Relaxed structures: MoPAs

In MoPAs, every P atom was replaced by N, Sb or Bi. Each began in the structure of MoPAs, and the atoms and the lattice relaxed within its symmetry.

MoPAs (Cmc21), relaxed in r2SCAN+rVV10 (our DFT code):
{"group": "Cmc2_1", "cell": {"a": 3.194, "b": 11.487, "c": 5.14}, "sites": [["As", "4a", 0, 0.2013, 0.1999], ["Mo", "4a", 0, 0.4115, 0.008], ["P", "4a", 0, 0.0651, 0.8751]]}

MoPAs (Cmc21), relaxed in HISS (our DFT code):
{"group": "Cmc2_1", "cell": {"a": 3.166, "b": 11.389, "c": 5.101}, "sites": [["As", "4a", 0, 0.2005, 0.1997], ["Mo", "4a", 0, 0.4114, 0.0081], ["P", "4a", 0, 0.0645, 0.8752]]}

MoNAs (Cmc21), relaxed in PBEsol (our DFT code):
{"group": "Cmc2_1", "cell": {"a": 2.989, "b": 10.414, "c": 4.735}, "sites": [["As", "4a", 0, 0.1893, 0.1761], ["Mo", "4a", 0, 0.4267, 0.0289], ["N", "4a", 0, 0.0623, 0.878]]}

MoNAs (Cmc21), relaxed in r2SCAN+rVV10 (our DFT code):
{"group": "Cmc2_1", "cell": {"a": 3.037, "b": 10.379, "c": 4.748}, "sites": [["As", "4a", 0, 0.1875, 0.1765], ["Mo", "4a", 0, 0.427, 0.0267], ["N", "4a", 0, 0.0629, 0.8798]]}

MoNAs (Cmc21), relaxed in HSE06 (our DFT code):
{"group": "Cmc2_1", "cell": {"a": 3.056, "b": 10.26, "c": 4.716}, "sites": [["As", "4a", 0, 0.1867, 0.1769], ["Mo", "4a", 0, 0.4287, 0.026], ["N", "4a", 0, 0.0625, 0.8801]]}

MoNAs (Cmc21), relaxed in HISS (our DFT code):
{"group": "Cmc2_1", "cell": {"a": 3.063, "b": 10.203, "c": 4.689}, "sites": [["As", "4a", 0, 0.1854, 0.1769], ["Mo", "4a", 0, 0.4287, 0.0264], ["N", "4a", 0, 0.0626, 0.8797]]}

MoNAs (Cmc21), relaxed in LDA (SIESTA):
{"group": "Cmc2_1", "cell": {"a": 2.986, "b": 10.428, "c": 4.723}, "sites": [["As", "4a", 0, 0.1904, 0.1776], ["Mo", "4a", 0, 0.4272, 0.0299], ["N", "4a", 0, 0.0618, 0.8755]]}

MoSbAs (Cmc21), relaxed in PBEsol (our DFT code):
{"group": "Cmc2_1", "cell": {"a": 3.314, "b": 12.34, "c": 5.564}, "sites": [["As", "4a", 0, 0.211, 0.218], ["Mo", "4a", 0, 0.3935, 0.9889], ["Sb", "4a", 0, 0.0669, 0.8761]]}

MoSbAs (Cmc21), relaxed in r2SCAN+rVV10 (our DFT code):
{"group": "Cmc2_1", "cell": {"a": 3.349, "b": 12.356, "c": 5.587}, "sites": [["As", "4a", 0, 0.2089, 0.2168], ["Mo", "4a", 0, 0.3941, 0.9903], ["Sb", "4a", 0, 0.0667, 0.8759]]}

MoSbAs (Cmc21), relaxed in HSE06 (our DFT code):
{"group": "Cmc2_1", "cell": {"a": 3.341, "b": 12.291, "c": 5.545}, "sites": [["As", "4a", 0, 0.2093, 0.2175], ["Mo", "4a", 0, 0.3958, 0.9896], ["Sb", "4a", 0, 0.0675, 0.8759]]}

MoSbAs (Cmc21), relaxed in HISS (our DFT code):
{"group": "Cmc2_1", "cell": {"a": 3.348, "b": 12.207, "c": 5.52}, "sites": [["As", "4a", 0, 0.208, 0.2173], ["Mo", "4a", 0, 0.397, 0.9904], ["Sb", "4a", 0, 0.0678, 0.8753]]}

MoSbAs (Cmc21), relaxed in LDA (SIESTA):
{"group": "Cmc2_1", "cell": {"a": 3.318, "b": 12.367, "c": 5.57}, "sites": [["As", "4a", 0, 0.2108, 0.2178], ["Mo", "4a", 0, 0.3933, 0.9887], ["Sb", "4a", 0, 0.0666, 0.8764]]}

MoBiAs (Cmc21), relaxed in PBEsol (our DFT code):
{"group": "Cmc2_1", "cell": {"a": 3.265, "b": 12.695, "c": 5.924}, "sites": [["As", "4a", 0, 0.2117, 0.2219], ["Bi", "4a", 0, 0.064, 0.8732], ["Mo", "4a", 0, 0.3784, 0.9879]]}

MoBiAs (Cmc21), relaxed in LDA (GPAW):
{"group": "Cmc2_1", "cell": {"a": 3.224, "b": 12.578, "c": 5.932}, "sites": [["As", "4a", 0, 0.2099, 0.221], ["Bi", "4a", 0, 0.0631, 0.8713], ["Mo", "4a", 0, 0.378, 0.9907]]}

MoBiAs (Cmc21), relaxed in r2SCAN+rVV10 (our DFT code):
{"group": "Cmc2_1", "cell": {"a": 3.349, "b": 12.686, "c": 5.848}, "sites": [["As", "4a", 0, 0.2113, 0.2222], ["Bi", "4a", 0, 0.0642, 0.8744], ["Mo", "4a", 0, 0.3806, 0.9864]]}

MoBiAs (Cmc21), relaxed in HSE06 (our DFT code):
{"group": "Cmc2_1", "cell": {"a": 3.381, "b": 12.607, "c": 5.719}, "sites": [["As", "4a", 0, 0.2127, 0.2234], ["Bi", "4a", 0, 0.0658, 0.8765], ["Mo", "4a", 0, 0.385, 0.983]]}

MoBiAs (Cmc21), relaxed in HISS (our DFT code):
{"group": "Cmc2_1", "cell": {"a": 3.395, "b": 12.493, "c": 5.685}, "sites": [["As", "4a", 0, 0.2111, 0.2229], ["Bi", "4a", 0, 0.0666, 0.8761], ["Mo", "4a", 0, 0.3875, 0.9839]]}
